Tetragonal Ag4Pd4Ge from first principles

This crystal was derived from Cu8Ge (I4/mmm) by replacing 50% of the Cu by Ag in an ordered pattern, then replacing Cu by Pd.

We optimised the atoms and lattice with plane-wave r2SCAN, keeping the symmetry. For comparison we relaxed it with the hybrid HISS, PBEsol and the machine-learned potential MACE-MPA-0.

Computing times, on virtual CPUs of a shared AMD EPYC server
Method | k-points | One run
r2SCAN | 9×9×9 | 74 s on 1 CPU
PBEsol | 9×9×9 | 57 s on 1 CPU
r2SCAN (second run) | 9×9×9 | 64 s on 1 CPU
HISS | 9×9×9 | 51 s on 16 CPUs
MACE-MPA-0 | n/a | under 1 s on 1 CPU
One run is the wall time to compute the 9-atom cell from scratch, at fixed geometry with those k-points, plus any analysis of its bands, orbitals and charges, which differs between methods.

HISS tends to make a metal's bands too wide and its moments too large, so a GGA is often nearer to measurement. HISS is a doubly range-separated hybrid on PBE, with exact exchange only at middle range. The density of states is a broadened average over interpolated bands, and can be 20% or more from the value at the Fermi level itself.

Property | r2SCAN | HISS | PBEsol | MACE-MPA-0
Formation energy (eV/atom) | −0.091 | n/a | −0.106 | −0.094
Volume per atom (Å³) | 15.94 | 16.17 | 15.46 | 16.45
Bulk modulus (GPa) | n/a | n/a | 153 | 107
Density of states at E_F (states/eV per atom) | 0.38 | 0.30 | 0.40 | n/a
Shear modulus (GPa) | n/a | n/a | 41 | 31
Debye temperature from elasticity (K) | n/a | n/a | 260 | 227
Highest phonon at Γ (cm⁻¹) | 188 | n/a | 197 | 168

It has no band gap in r2SCAN. It has none in HISS either.

At 0 K, r2SCAN finds no imaginary vibration at the zone centre.

The crystal is tetragonal (I4/mmm). Its primitive cell in POSCAR format:
Ag4Pd4Ge
1.0
-4.0991 4.0991 2.1347
4.0991 -4.0991 2.1347
4.0991 4.0991 -2.1347
Ag Pd Ge
4 4 1
Direct
0.3321 0.3321 0.6643
0.6679 0.6679 0.3357
0.3321 0.6679 0
0.6679 0.3321 0
0 0.3231 0.3231
0 0.6769 0.6769
0.3231 0 0.3231
0.6769 0 0.6769
0 0 0